Relaxed structures: WCoSi

Films of WCoSi with (100) faces were cut to different thicknesses. Each has the bulk's composition, and bare surfaces. The in-plane lattice was held at the bulk's, and all atoms relaxed.

The (100) surface of WCoSi (Pnma), 6.0 Å film, relaxed in PBEsol (GPAW):
12
Lattice="3.6015 0 0 0 6.8504 0 0 0 18.6719" pbc="T T F"
Si 0.9 5.244 6.403
Co 2.701 6.602 6.667
W 0.9 2.915 8.058
W 2.701 4.847 8.2
Si 2.701 1.16 8.525
Co 0.9 6.633 8.489
Si 0.9 4.585 10.147
Co 2.701 3.208 10.183
W 0.9 1.422 10.472
W 2.701 6.341 10.614
Co 0.9 3.177 12.005
Si 2.701 1.818 12.269

The (100) surface of WCoSi (Pnma), 9.0 Å film, relaxed in PBEsol (GPAW):
18
Lattice="3.6015 0 0 0 6.8504 0 0 0 21.6741" pbc="T T F"
Si 0.9 5.942 6.488
Co 2.701 0.269 6.977
W 2.701 4.512 7.745
W 0.9 2.312 8.008
Co 0.9 6.403 8.746
Si 2.701 0.853 9.12
Si 0.9 4.286 9.527
Co 2.701 2.969 9.952
W 2.701 5.7 10.71
W 0.9 1.15 10.965
Co 0.9 3.882 11.723
Si 2.701 2.565 12.147
Si 0.9 5.997 12.554
Co 2.701 0.447 12.928
W 2.701 4.538 13.666
W 0.9 2.339 13.929
Co 0.9 6.582 14.697
Si 2.701 0.909 15.186

The (100) surface of WCoSi (Pnma), 12.0 Å film, relaxed in PBEsol (GPAW):
24
Lattice="3.6015 0 0 0 6.8504 0 0 0 24.6763" pbc="T T F"
Si 0.9 5.953 6.484
Co 2.701 0.284 6.971
W 2.701 4.544 7.749
W 0.9 2.34 8.01
Co 0.9 6.428 8.744
Si 2.701 0.89 9.11
Si 0.9 4.295 9.533
Co 2.701 3.003 9.977
W 2.701 5.723 10.673
W 0.9 1.179 10.956
Co 0.9 3.872 11.745
Si 2.701 2.59 12.183
Si 0.9 6.015 12.493
Co 2.701 0.447 12.932
W 2.701 4.604 13.721
W 0.9 2.298 14.003
Co 0.9 6.429 14.699
Si 2.701 0.87 15.143
Si 0.9 4.315 15.567
Co 2.701 3.003 15.932
W 2.701 5.765 16.667
W 0.9 1.119 16.927
Co 0.9 3.71 17.706
Si 2.701 2.528 18.192
